HfSn3SSe7 (P3m1)

The starting structure is that of SnSe2 (P-3m1), with 1/4 of the Sn replaced by Hf and 1/8 of the Se replaced by S in one ordered arrangement.

The geometry is from r2SCAN+D3(BJ) (our DFT code, 500 eV cutoff) under symmetry constraints. Values from the hybrid HSE06+D3(BJ) (our DFT code) follow a separate relaxation.

Computing times, on virtual CPUs of a shared AMD EPYC server
Method | k-points | One run
r2SCAN+D3(BJ) (our DFT code) | 8×8×1 | 76 s on 1 CPU
TASK (GPAW) | 8×8×1 | not given
HLE17 (VASP) | 8×8×1 | not given
B3LYP (VASP) | 5×5×1 | not given
HSE06+D3(BJ) (our DFT code) | 4×4×1 | 78 s on 2 CPUs
One run is the wall time to compute the 12-atom cell from scratch, at fixed geometry with those k-points, plus any analysis of its bands, orbitals and charges, which differs between methods. Semilocal runs correct the energies, forces and stresses of HSE06+D3(BJ) (our DFT code) for a coarse k-mesh, and a single run's time leaves them out.

The formation energy's elemental references include the S8 molecule. HSE06+D3(BJ) (our DFT code): In tests on layered crystals, this functional made a layer's own lattice about 1% too small, and put the layers about 3% too close. The HSE06+D3(BJ) k-mesh is coarse, which can put its gap about 0.05 eV off.

data_HfSn3SSe7
_symmetry_space_group_name_H-M 'P3m1'
_symmetry_Int_Tables_number 156
_cell_length_a 3.785
_cell_length_b 3.785
_cell_length_c 24.772
_cell_angle_alpha 90
_cell_angle_beta 90
_cell_angle_gamma 120
loop_
_atom_site_label
_atom_site_fract_x
_atom_site_fract_y
_atom_site_fract_z
S1 0.6667 0.3333 0.438
Se1 0.6667 0.3333 0.1885
Se2 0.3333 0.6667 0.063
Se3 0.3333 0.6667 0.3165
Se4 0.6667 0.3333 0.6851
Se5 0.3333 0.6667 0.5593
Se6 0.6667 0.3333 0.9384
Se7 0.3333 0.6667 0.8131
Sn1 0 0 0.2526
Sn2 0 0 0.4956
Sn3 0 0 0.7491
Hf1 0 0 0.0008

At 0 K, r2SCAN+D3(BJ) finds no imaginary vibration at the zone centre.

Band gap (eV): r2SCAN+D3(BJ) gives 0.77, HSE06+D3(BJ) gives 1.05
Formation energy (eV/atom): r2SCAN+D3(BJ) gives −0.734, HSE06+D3(BJ) gives −0.733
Volume per atom (Å³): r2SCAN+D3(BJ) gives 25.62, HSE06+D3(BJ) gives 24.06
Bulk modulus (GPa): HSE06+D3(BJ) gives 41

In r2SCAN+D3(BJ) the gap is indirect; the valence edge is mainly Se p; the conduction edge is mainly Se p and Sn s. LDA in the program GPAW disagrees on the band gap, giving 0.24 eV. The hybrid B3LYP in the program VASP disagrees on the band gap, giving 1.55 eV.